Relaxed structures: Sc4SiGeO10

Shear strain was applied to Sc4SiGeO10 between [110] and [001]. The strain is the decrease of the right angle between them, in hundredths of a radian. Only the atoms relaxed in the strained cells.

Sc4SiGeO10 (I-4m2), relaxed in HSE06 (VASP):
{"group": "I-4m2", "cell": {"a": 5.659, "c": 12.795}, "sites": [["Ge", "2a", 0, 0, 0], ["O", "2b", 0, 0, 0.5], ["O", "2d", 0, 0.5, 0.75], ["O", "8i", 0, 0.2536, 0.3179], ["O", "8i", 0, 0.2598, 0.9278], ["Sc", "8i", 0, 0.2483, 0.6268], ["Si", "2c", 0, 0.5, 0.25]]}

Sc4SiGeO10 (I-4m2), +1.5% shear strain between [110] and [001], relaxed in HSE06 (VASP):
{"group": "C2", "cell": {"a": 8.003, "b": 8.003, "c": 7.495, "beta": 121.41}, "sites": [["Ge", "2a", 0, 0.9983, 0], ["O", "2a", 0, 0.4999, 0], ["O", "2b", 0, 0.2504, 0.5], ["O", "4c", 0.0551, 0.6272, 0.3636], ["O", "4c", 0.057, 0.1295, 0.8549], ["O", "4c", 0.1906, 0.8736, 0.6351], ["O", "4c", 0.2021, 0.8697, 0.1438], ["Sc", "4c", 0.0024, 0.3759, 0.2529], ["Sc", "4c", 0.2486, 0.1242, 0.7458], ["Si", "2b", 0, 0.7512, 0.5]]}

Sc4SiGeO10 (I-4m2), +1.5% shear strain between [110] and [001], relaxed in PBEsol (Quantum ESPRESSO):
{"group": "C2", "cell": {"a": 7.992, "b": 7.992, "c": 7.471, "beta": 121.48}, "sites": [["Ge", "2a", 0, 0.9981, 0], ["O", "2a", 0, 0.4999, 0], ["O", "2b", 0, 0.2505, 0.5], ["O", "4c", 0.0551, 0.6266, 0.3624], ["O", "4c", 0.0566, 0.1303, 0.853], ["O", "4c", 0.1919, 0.8743, 0.6363], ["O", "4c", 0.2038, 0.8688, 0.1451], ["Sc", "4c", 0.0027, 0.3761, 0.253], ["Sc", "4c", 0.2486, 0.1241, 0.7456], ["Si", "2b", 0, 0.7513, 0.5]]}

Sc4SiGeO10 (I-4m2), +1.5% shear strain between [110] and [001], relaxed in r2SCAN (VASP):
{"group": "C2", "cell": {"a": 8.02, "b": 8.019, "c": 7.503, "beta": 121.44}, "sites": [["Ge", "2a", 0, 0.9982, 0], ["O", "2a", 0, 0.5, 0], ["O", "2b", 0, 0.2503, 0.5], ["O", "4c", 0.0548, 0.6274, 0.3634], ["O", "4c", 0.0569, 0.1297, 0.8545], ["O", "4c", 0.1906, 0.8734, 0.6353], ["O", "4c", 0.2026, 0.8696, 0.1444], ["Sc", "4c", 0.0027, 0.3761, 0.2532], ["Sc", "4c", 0.2487, 0.124, 0.7457], ["Si", "2b", 0, 0.7512, 0.5]]}

Sc4SiGeO10 (I-4m2), +3% shear strain between [110] and [001], relaxed in HSE06 (VASP):
{"group": "C2", "cell": {"a": 8.004, "b": 8.003, "c": 7.444, "beta": 120.78}, "sites": [["Ge", "2a", 0, 0.9965, 0], ["O", "2a", 0, 0.4997, 0], ["O", "2b", 0, 0.2507, 0.5], ["O", "4c", 0.0548, 0.6276, 0.3629], ["O", "4c", 0.0563, 0.1292, 0.8542], ["O", "4c", 0.1902, 0.874, 0.6344], ["O", "4c", 0.2022, 0.8693, 0.1432], ["Sc", "4c", 0.0022, 0.376, 0.2523], ["Sc", "4c", 0.2482, 0.1242, 0.7451], ["Si", "2b", 0, 0.7524, 0.5]]}

Sc4SiGeO10 (I-4m2), +3% shear strain between [110] and [001], relaxed in PBEsol (Quantum ESPRESSO):
{"group": "C2", "cell": {"a": 7.993, "b": 7.992, "c": 7.42, "beta": 120.85}, "sites": [["Ge", "2a", 0, 0.9962, 0], ["O", "2a", 0, 0.4999, 0], ["O", "2b", 0, 0.2509, 0.5], ["O", "4c", 0.0548, 0.627, 0.3617], ["O", "4c", 0.0555, 0.1298, 0.852], ["O", "4c", 0.1915, 0.8748, 0.6356], ["O", "4c", 0.2039, 0.8684, 0.1441], ["Sc", "4c", 0.0025, 0.3762, 0.2523], ["Sc", "4c", 0.2479, 0.1242, 0.7448], ["Si", "2b", 0, 0.7525, 0.5]]}

Sc4SiGeO10 (I-4m2), +3% shear strain between [110] and [001], relaxed in r2SCAN (VASP):
{"group": "C2", "cell": {"a": 8.02, "b": 8.019, "c": 7.452, "beta": 120.82}, "sites": [["Ge", "2a", 0, 0.9968, 0], ["O", "2a", 0, 0.4992, 0], ["O", "2b", 0, 0.2495, 0.5], ["O", "4c", 0.0539, 0.6275, 0.3623], ["O", "4c", 0.0587, 0.13, 0.8561], ["O", "4c", 0.1903, 0.8737, 0.6342], ["O", "4c", 0.2024, 0.8698, 0.146], ["Sc", "4c", 0.0019, 0.376, 0.2524], ["Sc", "4c", 0.2486, 0.1239, 0.7449], ["Si", "2b", 0, 0.7524, 0.5]]}

Sc4SiGeO10 (I-4m2), +4.5% shear strain between [110] and [001], relaxed in HSE06 (VASP):
{"group": "C2", "cell": {"a": 8.005, "b": 8.003, "c": 7.394, "beta": 120.16}, "sites": [["Ge", "2a", 0, 0.9947, 0], ["O", "2a", 0, 0.4997, 0], ["O", "2b", 0, 0.2512, 0.5], ["O", "4c", 0.0546, 0.6279, 0.3623], ["O", "4c", 0.0554, 0.1288, 0.8534], ["O", "4c", 0.1897, 0.8744, 0.6337], ["O", "4c", 0.2021, 0.8689, 0.1423], ["Sc", "4c", 0.002, 0.3761, 0.2517], ["Sc", "4c", 0.2476, 0.1243, 0.7444], ["Si", "2b", 0, 0.7536, 0.5]]}

Sc4SiGeO10 (I-4m2), +4.5% shear strain between [110] and [001], relaxed in PBEsol (Quantum ESPRESSO):
{"group": "C2", "cell": {"a": 7.994, "b": 7.992, "c": 7.369, "beta": 120.23}, "sites": [["Ge", "2a", 0, 0.9943, 0], ["O", "2a", 0, 0.4998, 0], ["O", "2b", 0, 0.2514, 0.5], ["O", "4c", 0.0543, 0.1293, 0.851], ["O", "4c", 0.0544, 0.6274, 0.3609], ["O", "4c", 0.1911, 0.8752, 0.6348], ["O", "4c", 0.204, 0.8679, 0.1432], ["Sc", "4c", 0.0023, 0.3763, 0.2516], ["Sc", "4c", 0.2472, 0.1242, 0.7439], ["Si", "2b", 0, 0.7538, 0.5]]}

Sc4SiGeO10 (I-4m2), +4.5% shear strain between [110] and [001], relaxed in r2SCAN (VASP):
{"group": "C2", "cell": {"a": 8.022, "b": 8.019, "c": 7.401, "beta": 120.2}, "sites": [["Ge", "2a", 0, 0.9946, 0], ["O", "2a", 0, 0.5, 0], ["O", "2b", 0, 0.251, 0.5], ["O", "4c", 0.0541, 0.6282, 0.362], ["O", "4c", 0.0549, 0.1289, 0.8527], ["O", "4c", 0.1897, 0.8743, 0.6339], ["O", "4c", 0.2027, 0.8687, 0.1426], ["Sc", "4c", 0.0024, 0.3763, 0.252], ["Sc", "4c", 0.2476, 0.1241, 0.7444], ["Si", "2b", 0, 0.7536, 0.5]]}
